Relaxed structures: In2Ge2O7

Hydrostatic pressure was applied to In2Ge2O7. The atoms and the lattice relaxed at each pressure.

In2Ge2O7 (Fd-3m), relaxed in PBEsol (VASP):
{"group": "Fd-3m", "origin": 2, "cell": {"a": 9.766}, "sites": [["Ge", "16d", 0, 0, 0.5], ["In", "16c", 0, 0, 0], ["O", "8a", 0.125, 0.125, 0.125], ["O", "48f", 0.0795, 0.375, 0.875]]}

In2Ge2O7 (Fd-3m), at 2 GPa, relaxed in PBEsol (VASP):
{"group": "Fd-3m", "origin": 2, "cell": {"a": 9.736}, "sites": [["Ge", "16d", 0, 0, 0.5], ["In", "16c", 0, 0, 0], ["O", "8a", 0.125, 0.125, 0.125], ["O", "48f", 0.0796, 0.375, 0.875]]}

In2Ge2O7 (Fd-3m), at 2 GPa, relaxed in r2SCAN+D3(BJ) (VASP):
{"group": "Fd-3m", "origin": 2, "cell": {"a": 9.702}, "sites": [["Ge", "16d", 0, 0, 0.5], ["In", "16c", 0, 0, 0], ["O", "8a", 0.125, 0.125, 0.125], ["O", "48f", 0.0788, 0.375, 0.875]]}

In2Ge2O7 (Fd-3m), at 4 GPa, relaxed in PBEsol (VASP):
{"group": "Fd-3m", "origin": 2, "cell": {"a": 9.707}, "sites": [["Ge", "16d", 0, 0, 0.5], ["In", "16c", 0, 0, 0], ["O", "8a", 0.125, 0.125, 0.125], ["O", "48f", 0.0797, 0.375, 0.875]]}

In2Ge2O7 (Fd-3m), at 4 GPa, relaxed in r2SCAN+D3(BJ) (VASP):
{"group": "Fd-3m", "origin": 2, "cell": {"a": 9.676}, "sites": [["Ge", "16d", 0, 0, 0.5], ["In", "16c", 0, 0, 0], ["O", "8a", 0.125, 0.125, 0.125], ["O", "48f", 0.0789, 0.375, 0.875]]}

In2Ge2O7 (Fd-3m), at 6 GPa, relaxed in PBEsol (VASP):
{"group": "Fd-3m", "origin": 2, "cell": {"a": 9.68}, "sites": [["Ge", "16d", 0, 0, 0.5], ["In", "16c", 0, 0, 0], ["O", "8a", 0.125, 0.125, 0.125], ["O", "48f", 0.0798, 0.375, 0.875]]}

In2Ge2O7 (Fd-3m), at 6 GPa, relaxed in r2SCAN+D3(BJ) (VASP):
{"group": "Fd-3m", "origin": 2, "cell": {"a": 9.65}, "sites": [["Ge", "16d", 0, 0, 0.5], ["In", "16c", 0, 0, 0], ["O", "8a", 0.125, 0.125, 0.125], ["O", "48f", 0.079, 0.375, 0.875]]}
